Relaxed structures from a DFT study of interstitial Zn in ZrO2 (Pca21)

They can include metastable forms and reference structures, such as a clean host or a free molecule. Learned potentials proposed many of the starting structures, and made any amorphous part.

A periodic cell (O64ZnZr32, charge +1, atomic moments summing to 0.8 μB), relaxed in r2SCAN:
97
Lattice="10.5722 0 0 5.2861 -10.1442 0 5.2861 0 -10.1948" pbc="T T T"
Zr 10.738 -8.963 -10.16
Zr 8.065 -1.23 -10.179
Zn 13.666 -8.595 -10.062
O 14.7 -9.974 -8.932
O 19.921 -9.961 -8.919
O 17.267 -5.28 -8.936
O 11.961 -5.227 -8.923
O 9.338 -4.886 -8.93
O 14.604 -4.856 -8.945
O 12.046 -0.195 -8.932
O 6.638 -0.359 -8.84
O 11.235 -7.98 -8.358
O 16.606 -7.968 -8.392
O 8.63 -7.262 -8.386
O 13.864 -7.261 -8.445
O 5.972 -2.948 -8.357
O 11.274 -2.877 -8.376
O 8.638 -2.225 -8.391
O 13.913 -2.199 -8.366
Zr 10.391 -6.263 -7.652
Zr 15.666 -6.287 -7.704
Zr 7.745 -3.913 -7.653
Zr 12.965 -9.018 -7.581
Zr 18.375 -8.967 -7.632
Zr 13.035 -3.875 -7.628
Zr 5.103 -1.223 -7.644
Zr 10.406 -1.207 -7.642
O 9.138 -9.991 -6.362
O 14.404 -10.008 -6.376
O 6.48 -5.306 -6.389
O 11.777 -5.275 -6.374
O 9.131 -4.906 -6.379
O 14.425 -4.909 -6.39
O 11.783 -0.209 -6.395
O 6.465 -0.205 -6.328
O 9.836 -7.285 -5.852
O 15.102 -7.312 -5.922
O 7.215 -7.992 -5.814
O 12.461 -7.957 -5.801
O 7.209 -2.918 -5.822
O 12.488 -2.91 -5.816
O 4.554 -2.233 -5.815
O 9.849 -2.219 -5.832
Zr 15.983 -8.984 -5.164
Zr 10.707 -8.96 -5.083
Zr 8.074 -6.27 -5.12
Zr 13.375 -6.269 -5.115
Zr 5.434 -3.929 -5.121
Zr 10.709 -3.914 -5.102
Zr 8.072 -1.216 -5.1
Zr 13.373 -1.223 -5.114
O 11.963 -0.227 -3.861
O 9.321 -9.977 -3.83
O 14.637 -9.971 -3.839
O 6.706 -5.271 -3.828
O 11.98 -5.292 -3.83
O 9.338 -4.906 -3.833
O 14.638 -4.91 -3.829
O 6.7 -0.198 -3.824
O 5.977 -7.961 -3.379
O 8.669 -7.29 -3.322
O 13.942 -7.277 -3.305
O 5.991 -2.869 -3.298
O 11.268 -2.905 -3.272
O 3.343 -2.201 -3.268
O 8.644 -2.178 -3.269
O 11.277 -7.983 -3.241
Zr 7.715 -8.968 -2.699
Zr 13.096 -8.99 -2.605
Zr 10.408 -6.277 -2.566
Zr 7.743 -3.861 -2.599
Zr 13.041 -3.913 -2.581
Zr 5.114 -1.188 -2.575
Zr 10.427 -1.183 -2.558
Zr 5.138 -6.29 -2.543
O 14.459 -9.957 -1.286
O 9.145 -9.883 -1.276
O 11.788 -5.289 -1.279
O 6.47 -5.163 -1.295
O 3.854 -4.873 -1.283
O 9.171 -4.836 -1.317
O 6.57 -0.237 -1.3
O 1.249 -0.133 -1.283
O 7.117 -7.699 -0.978
O 12.554 -7.953 -0.77
O 4.569 -7.264 -0.731
O 1.934 -2.897 -0.747
O 7.237 -2.898 -0.715
O 9.902 -2.175 -0.717
O 4.575 -2.145 -0.741
O 9.821 -7.29 -0.646
Zr 10.979 -8.995 -0.02
Zr 13.395 -6.232 -0.012
Zr 8.042 -5.993 -0.05
Zr 10.758 -3.888 -0.013
Zr 5.407 -3.84 -0.007
Zr 8.134 -1.21 -0.021

A periodic cell (O64ZnZr32, charge -1, atomic moments summing to 0.8 μB), relaxed in r2SCAN:
97
Lattice="10.5722 0 0 5.2861 -10.1442 0 5.2861 0 -10.1948" pbc="T T T"
Zr 18.673 -6.286 -10.178
Zr 10.734 -3.877 -10.181
Zr 16.002 -3.927 -10.184
Zr 13.273 -6.376 -10.091
O 6.69 -0.169 -8.977
O 14.617 -9.972 -8.94
O 19.915 -9.842 -8.946
O 11.498 -7.599 -8.932
O 17.268 -5.289 -8.909
O 12.043 -5.121 -8.895
O 9.317 -4.86 -8.93
O 14.64 -4.896 -8.889
O 11.962 -0.22 -8.933
O 16.538 -7.971 -8.37
O 6.002 -2.897 -8.365
O 8.614 -2.186 -8.355
O 13.941 -2.143 -8.385
O 8.647 -7.256 -8.314
O 13.936 -7.278 -8.283
O 11.277 -2.86 -8.346
Zn 10.334 -8.617 -7.671
Zr 10.378 -1.188 -7.656
Zr 12.998 -8.995 -7.586
Zr 18.192 -8.989 -7.643
Zr 15.694 -6.245 -7.638
Zr 10.458 -6.091 -7.598
Zr 7.751 -3.897 -7.65
Zr 13.097 -3.842 -7.634
Zr 5.154 -1.178 -7.613
O 9.068 -10.033 -6.363
O 14.443 -9.959 -6.372
O 6.532 -5.291 -6.367
O 14.47 -4.878 -6.357
O 9.182 -4.825 -6.352
O 11.753 -0.196 -6.387
O 11.871 -5.259 -6.324
O 6.622 -0.423 -6.275
O 7.226 -7.983 -5.806
O 15.183 -7.241 -5.794
O 7.258 -2.972 -5.771
O 12.502 -2.893 -5.815
O 4.581 -2.238 -5.819
O 9.889 -2.192 -5.789
O 12.582 -8.003 -5.748
O 9.915 -7.126 -5.62
Zr 10.79 -8.978 -5.119
Zr 15.99 -8.974 -5.102
Zr 8.12 -6.266 -5.095
Zr 13.403 -6.251 -5.087
Zr 5.479 -3.912 -5.09
Zr 10.743 -3.913 -5.075
Zr 8.12 -1.231 -5.075
Zr 13.372 -1.229 -5.087
O 9.375 -9.991 -3.851
O 11.978 -0.228 -3.87
O 14.636 -9.986 -3.821
O 6.711 -5.295 -3.789
O 11.998 -5.279 -3.792
O 9.343 -4.869 -3.777
O 14.642 -4.894 -3.809
O 6.726 -0.188 -3.787
O 5.974 -8.004 -3.286
O 8.632 -7.272 -3.274
O 13.925 -7.274 -3.292
O 5.996 -2.907 -3.255
O 11.293 -2.91 -3.264
O 11.283 -7.966 -3.213
O 3.352 -2.208 -3.25
O 8.633 -2.228 -3.225
Zr 7.804 -9.007 -2.66
Zr 5.126 -6.276 -2.563
Zr 5.144 -1.195 -2.562
Zr 10.397 -1.232 -2.578
Zr 13.048 -8.952 -2.542
Zr 10.375 -6.277 -2.527
Zr 7.766 -3.94 -2.509
Zr 13.056 -3.917 -2.525
O 9.158 -9.971 -1.304
O 14.45 -9.998 -1.301
O 11.773 -5.285 -1.255
O 3.855 -4.91 -1.26
O 1.268 -0.261 -1.349
O 6.513 -0.207 -1.267
O 6.458 -5.286 -1.224
O 9.094 -4.936 -1.219
O 7.257 -7.984 -0.939
O 4.504 -7.332 -0.839
O 12.493 -7.984 -0.685
O 9.832 -7.277 -0.673
O 1.939 -2.918 -0.7
O 7.215 -2.873 -0.713
O 4.581 -2.19 -0.718
O 9.871 -2.213 -0.722
Zr 5.528 -8.968 -0.22
Zr 10.703 -8.988 -0.027
Zr 2.806 -1.197 -0.02
Zr 8.101 -1.189 -0.017
